Relaxed structures: In3Ga5Se6S2

Biaxial strain was applied to In3Ga5Se6S2 in the (0001) plane. Positive strain is tensile. Indices refer to the conventional cell of the ordered crystal (P3m1). The atoms and the rest of the lattice relaxed, so that the only stress is the imposed one.

In3Ga5Se6S2 (P3m1), relaxed in rev-vdW-DF2 (VASP):
{"group": "P3m1", "cell": {"a": 3.84, "c": 32.566}, "sites": [["Ga", "1a", 0, 0, 0.3385], ["Ga", "1a", 0, 0, 0.4138], ["Ga", "1a", 0, 0, 0.8405], ["Ga", "1a", 0, 0, 0.916], ["Ga", "1c", "2/3", "1/3", 0.5838], ["In", "1c", "2/3", "1/3", 0.0766], ["In", "1c", "2/3", "1/3", 0.1625], ["In", "1c", "2/3", "1/3", 0.6645], ["S", "1a", 0, 0, 0.0392], ["S", "1c", "2/3", "1/3", 0.946], ["Se", "1a", 0, 0, 0.2057], ["Se", "1a", 0, 0, 0.548], ["Se", "1a", 0, 0, 0.7077], ["Se", "1c", "2/3", "1/3", 0.3029], ["Se", "1c", "2/3", "1/3", 0.4495], ["Se", "1c", "2/3", "1/3", 0.805]]}

In3Ga5Se6S2 (P3m1), -1% biaxial strain in the (0001) plane, relaxed in r2SCAN+D3(BJ) (VASP):
{"group": "P3m1", "cell": {"a": 3.77, "c": 32.765}, "sites": [["Ga", "1a", 0, 0, 0.3395], ["Ga", "1a", 0, 0, 0.4137], ["Ga", "1a", 0, 0, 0.8411], ["Ga", "1a", 0, 0, 0.9155], ["Ga", "1c", "2/3", "1/3", 0.584], ["In", "1c", "2/3", "1/3", 0.0769], ["In", "1c", "2/3", "1/3", 0.1617], ["In", "1c", "2/3", "1/3", 0.6636], ["S", "1a", 0, 0, 0.0396], ["S", "1c", "2/3", "1/3", 0.9453], ["Se", "1a", 0, 0, 0.2047], ["Se", "1a", 0, 0, 0.5487], ["Se", "1a", 0, 0, 0.7064], ["Se", "1c", "2/3", "1/3", 0.3044], ["Se", "1c", "2/3", "1/3", 0.4488], ["Se", "1c", "2/3", "1/3", 0.8061]]}

In3Ga5Se6S2 (P3m1), -1% biaxial strain in the (0001) plane, relaxed in rev-vdW-DF2 (VASP):
{"group": "P3m1", "cell": {"a": 3.802, "c": 32.747}, "sites": [["Ga", "1a", 0, 0, 0.3387], ["Ga", "1a", 0, 0, 0.4136], ["Ga", "1a", 0, 0, 0.8407], ["Ga", "1a", 0, 0, 0.9157], ["Ga", "1c", "2/3", "1/3", 0.584], ["In", "1c", "2/3", "1/3", 0.0769], ["In", "1c", "2/3", "1/3", 0.1623], ["In", "1c", "2/3", "1/3", 0.6642], ["S", "1a", 0, 0, 0.039], ["S", "1c", "2/3", "1/3", 0.9462], ["Se", "1a", 0, 0, 0.2059], ["Se", "1a", 0, 0, 0.5479], ["Se", "1a", 0, 0, 0.7077], ["Se", "1c", "2/3", "1/3", 0.3029], ["Se", "1c", "2/3", "1/3", 0.4496], ["Se", "1c", "2/3", "1/3", 0.8048]]}

In3Ga5Se6S2 (P3m1), +1% biaxial strain in the (0001) plane, relaxed in r2SCAN+D3(BJ) (VASP):
{"group": "P3m1", "cell": {"a": 3.846, "c": 32.413}, "sites": [["Ga", "1a", 0, 0, 0.3386], ["Ga", "1a", 0, 0, 0.4137], ["Ga", "1a", 0, 0, 0.8405], ["Ga", "1a", 0, 0, 0.9157], ["Ga", "1c", "2/3", "1/3", 0.5842], ["In", "1c", "2/3", "1/3", 0.0764], ["In", "1c", "2/3", "1/3", 0.1622], ["In", "1c", "2/3", "1/3", 0.6648], ["S", "1a", 0, 0, 0.04], ["S", "1c", "2/3", "1/3", 0.9447], ["Se", "1a", 0, 0, 0.2043], ["Se", "1a", 0, 0, 0.5496], ["Se", "1a", 0, 0, 0.7067], ["Se", "1c", "2/3", "1/3", 0.3043], ["Se", "1c", "2/3", "1/3", 0.4481], ["Se", "1c", "2/3", "1/3", 0.8062]]}

In3Ga5Se6S2 (P3m1), +1% biaxial strain in the (0001) plane, relaxed in rev-vdW-DF2 (VASP):
{"group": "P3m1", "cell": {"a": 3.878, "c": 32.372}, "sites": [["Ga", "1a", 0, 0, 0.3382], ["Ga", "1a", 0, 0, 0.4141], ["Ga", "1a", 0, 0, 0.8402], ["Ga", "1a", 0, 0, 0.9162], ["Ga", "1c", "2/3", "1/3", 0.5837], ["In", "1c", "2/3", "1/3", 0.0762], ["In", "1c", "2/3", "1/3", 0.1627], ["In", "1c", "2/3", "1/3", 0.6649], ["S", "1a", 0, 0, 0.0393], ["S", "1c", "2/3", "1/3", 0.9458], ["Se", "1a", 0, 0, 0.2055], ["Se", "1a", 0, 0, 0.5482], ["Se", "1a", 0, 0, 0.7077], ["Se", "1c", "2/3", "1/3", 0.303], ["Se", "1c", "2/3", "1/3", 0.4493], ["Se", "1c", "2/3", "1/3", 0.805]]}

In3Ga5Se6S2 (P3m1), +2% biaxial strain in the (0001) plane, relaxed in r2SCAN+D3(BJ) (VASP):
{"group": "P3m1", "cell": {"a": 3.884, "c": 32.195}, "sites": [["Ga", "1a", 0, 0, 0.3383], ["Ga", "1a", 0, 0, 0.4139], ["Ga", "1a", 0, 0, 0.8407], ["Ga", "1a", 0, 0, 0.9165], ["Ga", "1c", "2/3", "1/3", 0.5837], ["In", "1c", "2/3", "1/3", 0.0759], ["In", "1c", "2/3", "1/3", 0.1624], ["In", "1c", "2/3", "1/3", 0.6648], ["S", "1a", 0, 0, 0.04], ["S", "1c", "2/3", "1/3", 0.945], ["Se", "1a", 0, 0, 0.2041], ["Se", "1a", 0, 0, 0.5493], ["Se", "1a", 0, 0, 0.7064], ["Se", "1c", "2/3", "1/3", 0.3043], ["Se", "1c", "2/3", "1/3", 0.448], ["Se", "1c", "2/3", "1/3", 0.8067]]}

In3Ga5Se6S2 (P3m1), +2% biaxial strain in the (0001) plane, relaxed in rev-vdW-DF2 (VASP):
{"group": "P3m1", "cell": {"a": 3.917, "c": 32.166}, "sites": [["Ga", "1a", 0, 0, 0.3379], ["Ga", "1a", 0, 0, 0.4143], ["Ga", "1a", 0, 0, 0.8401], ["Ga", "1a", 0, 0, 0.9167], ["Ga", "1c", "2/3", "1/3", 0.5834], ["In", "1c", "2/3", "1/3", 0.0758], ["In", "1c", "2/3", "1/3", 0.1629], ["In", "1c", "2/3", "1/3", 0.6652], ["S", "1a", 0, 0, 0.0393], ["S", "1c", "2/3", "1/3", 0.9458], ["Se", "1a", 0, 0, 0.2054], ["Se", "1a", 0, 0, 0.5482], ["Se", "1a", 0, 0, 0.7076], ["Se", "1c", "2/3", "1/3", 0.303], ["Se", "1c", "2/3", "1/3", 0.4493], ["Se", "1c", "2/3", "1/3", 0.8052]]}

In3Ga5Se6S2 (P3m1), +2% biaxial strain in the (0001) plane, other dimensions held, relaxed in r2SCAN+D3(BJ) (VASP):
{"group": "P3m1", "cell": {"a": 3.884, "c": 32.566}, "sites": [["Ga", "1a", 0, 0, 0.3387], ["Ga", "1a", 0, 0, 0.4136], ["Ga", "1a", 0, 0, 0.8409], ["Ga", "1a", 0, 0, 0.916], ["Ga", "1c", "2/3", "1/3", 0.584], ["In", "1c", "2/3", "1/3", 0.0765], ["In", "1c", "2/3", "1/3", 0.1621], ["In", "1c", "2/3", "1/3", 0.6644], ["S", "1a", 0, 0, 0.0409], ["S", "1c", "2/3", "1/3", 0.9443], ["Se", "1a", 0, 0, 0.2035], ["Se", "1a", 0, 0, 0.5499], ["Se", "1a", 0, 0, 0.7056], ["Se", "1c", "2/3", "1/3", 0.305], ["Se", "1c", "2/3", "1/3", 0.4474], ["Se", "1c", "2/3", "1/3", 0.8072]]}

In3Ga5Se6S2 (P3m1), +2% biaxial strain in the (0001) plane, other dimensions held, relaxed in rev-vdW-DF2 (VASP):
{"group": "P3m1", "cell": {"a": 3.917, "c": 32.561}, "sites": [["Ga", "1a", 0, 0, 0.3383], ["Ga", "1a", 0, 0, 0.4139], ["Ga", "1a", 0, 0, 0.8405], ["Ga", "1a", 0, 0, 0.9163], ["Ga", "1c", "2/3", "1/3", 0.5839], ["In", "1c", "2/3", "1/3", 0.0762], ["In", "1c", "2/3", "1/3", 0.1624], ["In", "1c", "2/3", "1/3", 0.6649], ["S", "1a", 0, 0, 0.04], ["S", "1c", "2/3", "1/3", 0.9452], ["Se", "1a", 0, 0, 0.2044], ["Se", "1a", 0, 0, 0.549], ["Se", "1a", 0, 0, 0.7069], ["Se", "1c", "2/3", "1/3", 0.3037], ["Se", "1c", "2/3", "1/3", 0.4485], ["Se", "1c", "2/3", "1/3", 0.8059]]}
